Relaxed structures: TiNbSi4

One point defect at a time was put into TiNbSi4: Si vacancy (next to 1 Nb, 4 Si and 3 Ti); Ti vacancy; Nb vacancy. The perfect cell has 36 atoms. Its lattice was held, and the atoms relaxed.

TiNbSi4 (C2/m), relaxed in r2SCAN:
{"group": "C2/m", "cell": {"a": 13.789, "b": 3.531, "c": 7.18, "beta": 90.08}, "sites": [["Nb", "4i", 0.1069, 0, 0.6251], ["Si", "4i", 0.0564, 0.5, 0.8775], ["Si", "4i", 0.0586, 0.5, 0.3724], ["Si", "4i", 0.2472, 0, 0.372], ["Si", "4i", 0.2482, 0.5, 0.1227], ["Ti", "4i", 0.1049, 0, 0.1247]]}

TiNbSi4 (C2/m), relaxed in PBEsol:
{"group": "C2/m", "cell": {"a": 13.608, "b": 3.52, "c": 7.167, "beta": 90.07}, "sites": [["Nb", "4i", 0.1059, 0, 0.6256], ["Si", "4i", 0.0583, 0.5, 0.878], ["Si", "4i", 0.0604, 0.5, 0.3719], ["Si", "4i", 0.247, 0, 0.3719], ["Si", "4i", 0.2482, 0.5, 0.1225], ["Ti", "4i", 0.1039, 0, 0.1244]]}

A neutral Si vacancy (next to 1 Nb, 4 Si and 3 Ti) in TiNbSi4 (C2/m), 36-atom cell, relaxed in r2SCAN:
35
Lattice="-0.0048 -3.5305 -7.1797 -6.8946 5.2958 -0.0046 6.8946 5.2958 0.0046" pbc="T T T"
Si 3.451 3.444 -6.375
Si 0.736 -1.782 -6.315
Ti -1.442 0.003 -6.295
Si 3.456 0.071 -6.338
Si -3.418 1.767 -6.306
Si 0.892 1.766 -6.33
Ti -1.436 3.535 -6.279
Si 0.73 5.31 -6.313
Ti 5.498 1.758 -6.212
Si 3.47 5.258 -4.552
Nb 1.441 -0.004 -4.471
Si -0.773 1.776 -4.548
Si 3.458 1.8 -4.468
Si -3.423 3.534 -4.514
Nb 1.436 3.532 -4.483
Si 6.087 3.528 -4.505
Si -0.769 5.288 -4.464
Nb 1.444 7.065 -4.49
Nb -1.413 0.005 -2.766
Si 0.768 1.755 -2.659
Si -6.122 3.543 -2.662
Nb -1.456 3.523 -2.702
Si -3.469 5.293 -2.673
Nb -1.462 7.064 -2.695
Si -3.475 1.679 -2.619
Si 3.412 3.632 -2.582
Si 0.945 5.295 -2.636
Si -0.865 1.706 -0.879
Si -3.471 3.493 -0.894
Ti 1.388 3.473 -0.893
Ti -5.454 5.295 -0.899
Si -0.719 5.296 -0.887
Si -3.47 7.1 -0.878
Ti 1.388 7.12 -0.895
Si -0.869 8.886 -0.879

A neutral Si vacancy (next to 1 Nb, 4 Si and 3 Ti) in TiNbSi4 (C2/m), 36-atom cell, relaxed in PBEsol:
35
Lattice="-0.0044 -3.5202 -7.1671 -6.8038 5.2803 -0.0042 6.8038 5.2803 0.0042" pbc="T T T"
Si 3.405 3.404 -6.392
Si 0.755 -1.775 -6.304
Ti -1.412 -0.001 -6.285
Si 3.41 0.097 -6.348
Si -3.372 1.761 -6.294
Si 0.906 1.762 -6.322
Ti -1.41 3.528 -6.27
Si 0.748 5.292 -6.303
Ti 5.437 1.753 -6.205
Si 3.428 5.235 -4.552
Nb 1.413 -0.002 -4.47
Si -0.787 1.771 -4.543
Si 3.418 1.8 -4.453
Si -3.377 3.525 -4.508
Nb 1.407 3.522 -4.477
Si 5.984 3.517 -4.5
Si -0.786 5.272 -4.461
Nb 1.416 7.042 -4.481
Nb -1.381 0.005 -2.755
Si 0.783 1.752 -2.653
Si -6.016 3.531 -2.657
Nb -1.427 3.51 -2.694
Si -3.425 5.278 -2.668
Nb -1.43 7.045 -2.685
Si -3.433 1.656 -2.6
Si 3.364 3.643 -2.555
Si 0.944 5.279 -2.629
Si -0.873 1.702 -0.873
Si -3.426 3.486 -0.89
Ti 1.358 3.467 -0.889
Ti -5.391 5.279 -0.897
Si -0.737 5.28 -0.878
Si -3.426 7.075 -0.874
Ti 1.357 7.094 -0.895
Si -0.877 8.859 -0.873

A neutral Ti vacancy in TiNbSi4 (C2/m), 36-atom cell, relaxed in r2SCAN:
35
Lattice="-0.0048 -3.5305 -7.1797 -6.8946 5.2958 -0.0046 6.8946 5.2958 0.0046" pbc="T T T"
Si 0.843 1.644 -6.368
Si 0.852 -1.666 -6.346
Ti -1.439 0.003 -6.268
Si 3.404 0 -6.301
Si -3.434 1.769 -6.301
Ti 5.425 1.754 -6.292
Ti -1.465 3.542 -6.28
Si 3.474 3.527 -6.318
Si 0.734 5.306 -6.304
Nb 1.455 0.011 -4.46
Si -0.73 1.766 -4.503
Si 3.481 1.766 -4.507
Si -3.416 3.533 -4.494
Nb 1.458 3.519 -4.518
Si 6.092 3.517 -4.529
Si -0.793 5.31 -4.473
Si 3.481 5.294 -4.526
Nb 1.438 7.06 -4.485
Nb -1.488 -0.009 -2.696
Si -3.489 1.76 -2.678
Si -6.131 3.521 -2.675
Nb -1.457 3.528 -2.706
Si -3.478 5.3 -2.658
Nb -1.49 7.071 -2.679
Si 0.886 1.888 -2.599
Si 3.332 3.53 -2.646
Si 0.897 5.191 -2.62
Si -0.728 1.781 -0.883
Si -3.459 3.531 -0.885
Ti -5.461 5.303 -0.907
Si -0.728 5.278 -0.89
Si 3.347 5.253 -0.886
Si -3.553 7.106 -0.885
Ti 1.435 7.054 -0.893
Si -0.815 8.828 -0.88

A neutral Ti vacancy in TiNbSi4 (C2/m), 36-atom cell, relaxed in PBEsol:
35
Lattice="-0.0044 -3.5202 -7.1671 -6.8038 5.2803 -0.0042 6.8038 5.2803 0.0042" pbc="T T T"
Si 0.872 1.625 -6.375
Si 0.877 -1.648 -6.349
Ti -1.41 0.003 -6.258
Si 3.356 0 -6.286
Ti 5.364 1.749 -6.282
Si -3.389 1.764 -6.291
Ti -1.437 3.531 -6.27
Si 3.429 3.517 -6.31
Si 0.753 5.29 -6.297
Si -0.737 1.761 -4.501
Si 3.439 1.762 -4.499
Si -3.37 3.521 -4.484
Nb 1.424 3.505 -4.519
Si 5.996 3.507 -4.526
Si -0.804 5.294 -4.47
Si 3.435 5.279 -4.52
Nb 1.402 7.04 -4.48
Nb 1.422 0.014 -4.446
Nb -1.458 -0.01 -2.691
Si -3.448 1.755 -2.673
Si -6.026 3.511 -2.665
Nb -1.427 3.516 -2.7
Nb -1.46 7.052 -2.671
Si 0.902 1.894 -2.579
Si 3.285 3.52 -2.646
Si 0.908 5.167 -2.605
Si -3.434 5.284 -2.65
Si -0.747 1.775 -0.876
Si -3.415 3.52 -0.883
Si 3.295 5.236 -0.883
Ti -5.402 5.285 -0.903
Si -0.748 5.264 -0.882
Ti 1.402 7.035 -0.89
Si -3.513 7.086 -0.88
Si -0.826 8.803 -0.875

A neutral Nb vacancy in TiNbSi4 (C2/m), 36-atom cell, relaxed in r2SCAN:
35
Lattice="-0.0048 -3.5305 -7.1797 -6.8946 5.2958 -0.0046 6.8946 5.2958 0.0046" pbc="T T T"
Si 0.727 -1.776 -6.298
Ti -1.467 -0.013 -6.29
Si 3.474 0.002 -6.278
Si -3.431 1.764 -6.299
Ti 5.417 1.779 -6.267
Ti -1.428 3.529 -6.298
Si 3.352 3.529 -6.269
Si 0.861 1.897 -6.226
Si 0.861 5.187 -6.246
Nb 1.453 -0.008 -4.498
Si -0.727 1.787 -4.5
Si 3.381 1.816 -4.498
Si -3.391 3.53 -4.508
Si 6.045 3.528 -4.5
Si 3.377 5.243 -4.501
Si -0.726 5.277 -4.499
Nb 1.452 7.07 -4.473
Nb -1.494 -0.01 -2.711
Si -3.477 1.764 -2.686
Si 0.902 1.88 -2.735
Si -6.137 3.539 -2.678
Nb -1.443 3.533 -2.681
Si 3.283 3.532 -2.722
Si 0.897 5.163 -2.749
Si -3.489 5.297 -2.671
Nb -1.488 7.069 -2.686
Si -0.756 1.747 -0.923
Si -3.465 3.528 -0.905
Ti 1.43 3.538 -0.856
Ti -5.483 5.296 -0.9
Si -0.679 5.293 -0.882
Si 3.43 5.295 -0.88
Si -3.464 7.063 -0.858
Ti 1.428 7.054 -0.928
Si -0.768 8.845 -0.846

A neutral Nb vacancy in TiNbSi4 (C2/m), 36-atom cell, relaxed in PBEsol:
35
Lattice="-0.0044 -3.5202 -7.1671 -6.8038 5.2803 -0.0042 6.8038 5.2803 0.0042" pbc="T T T"
Si 0.746 -1.771 -6.291
Ti -1.44 -0.013 -6.28
Si 3.43 0.003 -6.266
Si -3.387 1.758 -6.288
Ti 5.356 1.775 -6.256
Ti -1.401 3.518 -6.288
Si 3.306 3.518 -6.264
Si 0.884 1.907 -6.204
Si 0.882 5.158 -6.227
Nb 1.417 -0.008 -4.492
Si -0.746 1.782 -4.498
Si 3.334 1.811 -4.491
Si -3.346 3.52 -4.501
Si 5.948 3.517 -4.496
Si 3.33 5.227 -4.495
Si -0.745 5.262 -4.496
Nb 1.416 7.049 -4.468
Si 0.909 5.137 -2.754
Nb -1.463 -0.012 -2.707
Si -3.433 1.758 -2.684
Si 0.912 1.884 -2.735
Si -6.03 3.53 -2.669
Nb -1.414 3.524 -2.675
Si 3.239 3.52 -2.711
Si -3.447 5.283 -2.665
Nb -1.458 7.05 -2.679
Si -0.771 1.742 -0.917
Si -3.421 3.519 -0.903
Ti -5.424 5.28 -0.897
Si -0.688 5.278 -0.875
Si 3.387 5.278 -0.878
Si -3.42 7.042 -0.855
Ti 1.397 7.03 -0.935
Ti 1.399 3.532 -0.847
Si -0.776 8.819 -0.839
